Computed properties of Cd5ZnSe3STe2 (Cm)

This crystal was built from Cd5ZnSe4Te2 (Cm; itself made from CdSe by substitution) by replacing 25% of the Se by S in an ordered pattern.

Our DFT code relaxed the cell in HSE06, with our DFT code's soft PAW datasets, plane waves to 420 eV, Gaussian smearing of 0.02 eV, and energies, forces and stresses corrected to twice the k-points along each axis by r2SCAN's change. A copy was also relaxed with r2SCAN (our DFT code).

Computing times, on virtual CPUs of a shared Intel Xeon server
Method | k-points | One run
HSE06 (our DFT code) | 3×3×2 | 4.1 min on 2 CPUs
r2SCAN (our DFT code) | 6×6×3 | 4.6 min on 4 CPUs
CAM-B3LYP (our DFT code) | 4×4×2 | 6.8 min on 6 CPUs
One run is the wall time to compute the 12-atom cell from scratch, at fixed geometry with those k-points, plus any analysis of its bands, orbitals and charges, which differs between methods. Semilocal runs correct the energies, forces and stresses of HSE06 (our DFT code) and CAM-B3LYP (our DFT code) for a coarse k-mesh, and a single run's time leaves them out.

Spin-orbit coupling is left out of the properties listed below, though the crystal holds Te. The formation energy's elemental references include the S8 molecule. The HSE06 k-mesh is coarse, which can put its gap about 0.1 eV off.

Property | HSE06 | r2SCAN
Band gap (eV) | 1.30 | 0.88
Formation energy (eV/atom) | −0.708 | −0.698
Volume per atom (Å³) | 29.38 | 29.21

In HSE06 the gap is direct. CAM-B3LYP typically makes a semiconductor's gap 2.5 eV too wide. The hybrid CAM-B3LYP in our DFT code disagrees on the band gap, giving 3.65 eV. Local-orbital rev-vdW-DF2 in the program CP2K disagrees on the band gap, giving 0.23 eV.

At 0 K, HSE06 finds no imaginary vibration at the zone centre.

Monoclinic, Cm (No. 8), with a = 16.115 Å, b = 4.361 Å, c = 10.402 Å, β = 105.3°
Zn 2a (0.7728, 0, 0.5630)
S 2a (0.9866, 0, 0.3420)
Se 2a (0.6565, 0, 0.6769), 2a (0.5957, 0, 0.0699), 2a (0.3175, 0, 0.0214)
Cd 2a (0.3976, 0, 0.2829), 2a (0.0606, 0, 0.5931), 2a (0.4420, 0, 0.8978), 2a (0.7211, 0, 0.9442), 2a (0.1056, 0, 0.2194)
Te 2a (0.2641, 0, 0.4142), 2a (0.9283, 0, 0.7270)